Crystal record: TiNbRh6Ga4 (Cmmm)

TiNbRh6Ga4 was derived from TiRh3In2 (P4/mmm) by replacing 50% of the Ti by Nb in an ordered pattern, then rearranging the Nb and Ti atoms into a pattern of space group Cmmm, then replacing In by Ga.

r2SCAN: meta-GGA DFT (our DFT code), gave the structure
HSE06: hybrid DFT (our DFT code), relaxed for itself
PBEsol: plane-wave DFT (our DFT code), relaxed for itself
HISS+SOC: hybrid DFT (our DFT code), at the r2SCAN geometry

Computing times, on virtual CPUs of a shared AMD EPYC server
Method | k-points | One run
r2SCAN (our DFT code) | 5×5×10 | 89 s on 1 CPU
r2SCAN (VASP) | 5×5×10 | not given
PBEsol (our DFT code) | 5×5×10 | 59 s on 1 CPU
r2SCAN+SOC (our DFT code) | 5×5×10 | 2.6 min on 4 CPUs
HISS+SOC (our DFT code) | 5×5×10 | 7.1 min on 16 CPUs
HSE06 (our DFT code) | 5×5×10 | 2.2 min on 8 CPUs
One run is the wall time to compute the 12-atom cell from scratch, at fixed geometry with those k-points, plus any analysis of its bands, orbitals and charges, which differs between methods.

HSE06 tends to make a metal's bands too wide and its moments too large, so a GGA is often nearer to measurement. HISS+SOC tends to make a metal's bands too wide and its moments too large, so a GGA is often nearer to measurement. HISS is a doubly range-separated hybrid on PBE, with exact exchange only at middle range. The density of states is a broadened average over interpolated bands, and can be 20% or more from the value at the Fermi level itself.

The crystal is orthorhombic (Cmmm). Its primitive cell in extended XYZ format, in Å:
12
Lattice="0 2.913 9.9659 0 2.913 -9.9659 -2.9113 0 0" pbc="T T T"
Nb 0 0 0
Ti 0 2.913 0
Rh -1.456 1.457 -4.983
Rh -1.456 1.457 4.983
Rh -1.456 4.353 1.852
Rh -1.456 1.473 1.852
Rh -1.456 1.473 -1.852
Rh -1.456 4.353 -1.852
Ga 0 2.913 -6.585
Ga 0 2.913 3.403
Ga 0 2.913 -3.403
Ga 0 2.913 6.585

Property | Method and value
Formation energy (eV/atom) | r2SCAN gives −0.727, HSE06 gives −0.895, PBEsol gives −0.697
Volume per atom (Å³) | r2SCAN gives 14.09, HSE06 gives 14.00, PBEsol gives 13.91
Bulk modulus (GPa) | PBEsol gives 221
Density of states within 0.4 eV of E_F (states/eV per atom) | r2SCAN gives 0.44, HSE06 gives 0.32, PBEsol gives 0.47, HISS+SOC gives 0.27
Shear modulus (GPa) | PBEsol gives 93
Debye temperature from elasticity (K) | PBEsol gives 415

It has no band gap in r2SCAN, and the states at the Fermi level are mainly Rh d, Ti d and Nb d. It has none in HISS+SOC or HSE06 either.

At 0 K, PBEsol finds no imaginary vibration at the zone centre.